Computed properties of La4Te3S (Pm-3m)

This crystal was derived from LaS (Fm-3m) by replacing 75% of the S by Te in an ordered pattern.

We optimised the atoms and lattice with plane-wave PBEsol in VASP, keeping the symmetry. For comparison we relaxed it with the machine-learned potential PET-OMAD-S.

Computing times, on virtual CPUs of a shared server
Method | k-points | One run
PBEsol (VASP) | 7×7×7 | 4.2 min on 2 CPUs
PET-OMAD-S | n/a | 1 s on 1 CPU
One run is the wall time to compute the 8-atom cell from scratch, at fixed geometry with those k-points, plus any analysis of its bands, orbitals and charges, which differs between methods.

The formation energy's elemental references include the S8 molecule. The thermal expansion is from quasi-harmonic theory to first order, for the perfect crystal. Against 85 measured crystals, PBEsol's mean coefficient was typically 8% off in insulators and 12% in metals, mostly too low, and one time in ten a quarter off or more. The phonons were computed in supercells, with k-meshes of their own and a smearing of 0.3 eV. The heat capacity is that of harmonic phonons and any free electrons at the static lattice, with the work of expansion. Against 97 measured crystals, PBEsol's heat capacity was typically 1.5% off, and one time in ten 5% or more.

Property | PBEsol | PET-OMAD-S
Formation energy (eV/atom) | −1.671 | −1.504
Volume per atom (Å³) | 30.80 | 30.51
Mean linear thermal expansion coefficient at 300 K (10⁻⁶/K) | 13.9 | n/a
Heat capacity at constant pressure at 300 K (J/(K·mol of atoms)) | 25.4 | n/a

It has no band gap in PBEsol, and the states at the Fermi level are mainly La d and La f.

At 0 K, PBEsol finds no imaginary vibration at the zone centre, though PET-OMAD-S finds it unstable, with imaginary vibration in a supercell of 64 atoms (down to 26i cm⁻¹). Its PBEsol energy of mixing from LaS and LaTe in the Fm-3m structure is +92 meV/atom.

The crystal is cubic (Pm-3m). Its primitive cell in extended XYZ format, in Å:
8
Lattice="6.2694 0 0 0 -6.2694 0 0 0 -6.2694" pbc="T T T"
Te 3.135 -3.135 -3.135
Te 3.135 0 0
Te 0 -3.135 0
S 0 0 -3.135
La 0 0 0
La 0 -3.135 -3.135
La 3.135 0 -3.135
La 3.135 -3.135 0